Tetragonal Sr4CuAuAs2 from first principles

This crystal was built from Sr2AuBi (Fm-3m) by making a 1 + 1 superlattice of Au and Cu (001) planes, then replacing Bi by As, then rearranging the Cu and As atoms into a pattern of space group I4mm.

VASP relaxed the cell in r2SCAN, with PBE PAW potentials (Cu, As, Sr_sv, Au), a 500 eV cutoff, Gaussian smearing of 0.1 eV. A copy was also relaxed with PBEsol (VASP) and the machine-learned potential SevenNet-l3i5.

Computing times, on virtual CPUs of a shared AMD EPYC server
Method | k-points | One run
r2SCAN (VASP) | 4×4×4 | not given
r2SCAN (GPAW) | 4×4×4 | 15 min on 8 CPUs
PBEsol (VASP) | 4×4×4 | not given
HSE06 (VASP) | 4×4×4 | not given
SevenNet-l3i5 | n/a | under 1 s on 1 CPU
One run is the wall time to compute the 16-atom cell from scratch, at fixed geometry with those k-points, plus any analysis of its bands, orbitals and charges, which differs between methods. HSE06 (VASP) takes its exact exchange from every second k-point along each axis.

The density of states is a broadened average over interpolated bands, and can be 20% or more from the value at the Fermi level itself.

The crystal is tetragonal (I4mm). Its primitive cell in extended XYZ format, in Å:
16
Lattice="5.4078 5.4078 0 5.4078 -5.4078 0 -5.4078 0 -7.5692" pbc="T T T"
Sr -2.687 0 -5.709
Sr 2.687 0 -5.709
Sr 5.408 2.533 -1.84
Sr 5.408 -2.533 -1.84
Sr 0 -2.687 -5.709
Sr 0 2.687 -5.709
Sr 7.941 0 -1.84
Sr 2.875 0 -1.84
Cu 0 0 -0.684
Cu 0 0 -3.237
As 0 0 -7.418
As 2.704 -2.704 -7.556
As 2.704 2.704 -7.556
As 5.408 0 -3.982
Au 2.704 2.704 -3.747
Au 2.704 -2.704 -3.747

Property | Method and value
Formation energy (eV/atom) | r2SCAN gives −0.840, PBEsol gives −0.701, SevenNet-l3i5 gives −0.786
Volume per atom (Å³) | r2SCAN gives 27.67, PBEsol gives 26.57, SevenNet-l3i5 gives 28.31
Bulk modulus (GPa) | SevenNet-l3i5 gives 35
Density of states within 0.4 eV of E_F (states/eV per atom) | r2SCAN gives 0.25, PBEsol gives 0.29

It has no band gap in r2SCAN. With 6×6×6 k-points in place of 4×4×4, r2SCAN gives a density of states within 0.4 eV of E_F of 0.31 states/eV per atom.

At 0 K, SevenNet-l3i5 finds no imaginary vibration in a supercell of 64 atoms. In r2SCAN another ordering, of space group P4/mmm, lies 59 meV/atom lower.